Crystal record: LiLuF4 (P2/c)

This crystal was derived from LiYF4 (P-1) by replacing Y by Lu, then relaxing it anew from a structure of space group P2/c.

The geometry is from PBEsol (VASP, 520 eV cutoff) under symmetry constraints. Single-point runs followed with the hybrid HSE06@PBE (GPAW) and LDA+SOC (GPAW).

Computing times, on virtual CPUs of a shared Intel Xeon server
Method | k-points | One run
PBEsol (VASP) | 5×5×5 | not given
LDA+SOC (GPAW) | 5×5×5 | 3.3 min on 4 CPUs
r2SCAN (GPAW) | 5×5×5 | 5.2 min on 8 CPUs
HSE06@PBE (GPAW) | 3×3×3 | 4.6 min on 2 CPUs
One run is the wall time to compute the 12-atom cell from scratch, at fixed geometry with those k-points, plus any analysis of its bands, orbitals and charges, which differs between methods.

The relaxed crystal lies within 0.1 Å of the higher symmetry P4/nbm. In a test of crystals so near a higher symmetry, about one in twenty had stopped over 1 meV per atom short of its minimum.

Band gap (eV): PBEsol gives 6.77, HSE06@PBE gives 10.08, LDA+SOC gives 6.21
Formation energy (eV/atom): PBEsol gives −3.706
Volume per atom (Å³): PBEsol gives 11.31
Bulk modulus (GPa): PBEsol gives 91
Harmonic-mean electron mass (m_e): PBEsol gives 0.658, LDA+SOC gives 0.647
Shear modulus (GPa): PBEsol gives 25

In PBEsol the gap is indirect; the valence edge is mainly Lu f and F p; the conduction edge is mainly Lu s, Lu d and F s.

A sample of this composition has been made, with a cell that fits I41/a (Du et al., 2009).

At 0 K, PBEsol finds no imaginary vibration at the zone centre. In PBEsol another structure, of space group I41/a, lies 19 meV/atom lower.

Monoclinic, P2/c (No. 13), with a = 5.025 Å, b = 5.197 Å, c = 5.198 Å, β = 90.3°
Li 2e (0, 0.248, 3/4)
F 4g (0.264, 0.563, 0.436), 4g (0.264, 0.063, 0.562)
Lu 2f (1/2, 0.250, 1/4)

Li has 4 F at 1.91 Å; Lu has 8 F at 2.23 to 2.24 Å.